Computed properties of ZnFeP2O7 (P1)

ZnFeP2O7 was built from Fe2P2O7 (P-1) by replacing 50% of the Fe by Zn in an ordered pattern.

Method
Our DFT code relaxed the cell in r2SCAN, with our DFT code's soft PAW datasets, plane waves to 500 eV, Gaussian smearing of 0.02 eV. A copy was also relaxed with the hybrid HSE06 (our DFT code).

Computing times, on virtual CPUs of a shared AMD EPYC server
Method | k-points | One run
r2SCAN (our DFT code) | 5×5×5 | 3.4 min on 1 CPU
SCAN (VASP) | 5×5×5 | not given
r2SCANh (VASP) | 3×3×3 | not given
HSE06 (our DFT code) | 4×4×4 | 3.4 min on 2 CPUs
HSE06 (VASP) | 3×3×3 | not given
PBEsol+DMFT (w2dynamics) | 8×8×6 | not given
One run is the wall time to compute the 11-atom cell from scratch, at fixed geometry with those k-points, plus any analysis of its bands, orbitals and charges, which differs between methods. Semilocal runs correct the energies, forces and stresses of HSE06 (our DFT code) for a coarse k-mesh, and a single run's time leaves them out. DMFT's k-points and times are for primitive cells, which can have fewer atoms, and one run covers its bands and all the iterations of its loop.

The formation energy's elemental references include orthorhombic P. The HSE06 k-mesh is coarse, which can put its gap about 0.05 eV off. Bulk ZnFeP2O7 was computed with parallel spins. At its relaxed geometry under PBEsol, the lower of two antiparallel starts ends within 15 meV per magnetic atom, so the true order is left open.

Structure
data_ZnFeP2O7
_symmetry_space_group_name_H-M 'P1'
_symmetry_Int_Tables_number 1
_cell_length_a 4.527
_cell_length_b 5.141
_cell_length_c 5.589
_cell_angle_alpha 102.53
_cell_angle_beta 99.51
_cell_angle_gamma 99.94
loop_
_atom_site_label
_atom_site_fract_x
_atom_site_fract_y
_atom_site_fract_z
O1 0.0042 0.9992 0.0018
O2 0.214 0.383 0.3742
O3 0.7853 0.6141 0.6292
O4 0.2743 0.9497 0.6445
O5 0.7231 0.0526 0.3528
O6 0.2779 0.6176 0.918
O7 0.7239 0.3791 0.0761
P1 0.0912 0.7879 0.7882
P2 0.9098 0.211 0.2094
Zn1 0.4753 0.3345 0.7117
Fe1 0.5209 0.6713 0.2942

Properties
Property | r2SCAN | HSE06
Band gap (eV) | 1.33 | 3.91
Formation energy (eV/atom) | −2.115 | −2.129
Spin moment per atom (μB) | 0.36 | 0.36
Volume per atom (Å³) | 11.11 | 11.47

In r2SCAN the valence edge is mainly Fe d; the conduction edge is mainly Fe d. PBEsol+SOC in the program VASP disagrees on the band gap, giving 0.25 eV. Local-orbital WC in the program SIESTA disagrees on the band gap, giving 0.27 eV. LDA in the program GPAW has no result, as it didn't converge within the allowed steps. The Bethe-Salpeter method HSE06+BSE in the program VASP has no result, as its attraction between an electron and a hole came out nearly as large as the gap, or larger. Dynamical mean-field theory (PBEsol+DMFT in w2dynamics; U = 7.2 eV and J = 0.82 eV on Fe d; a static U of 8 eV on O p and 2 eV on P p) describes the paramagnet at 600 K. Such results depend on U and J, and a gap is typically 0.6 eV off. The paramagnet is an insulator, whose states are 95% Fe d just below the gap and 25% just above. It has a gap of about 3.4 eV and unscreened d moments of up to 3.9 μB.

Stability
At 0 K, r2SCAN finds no imaginary vibration at the zone centre, though the machine-learned potential SevenNet-l3i5 finds it unstable, with imaginary vibration in a supercell of 44 atoms (down to 45i cm⁻¹).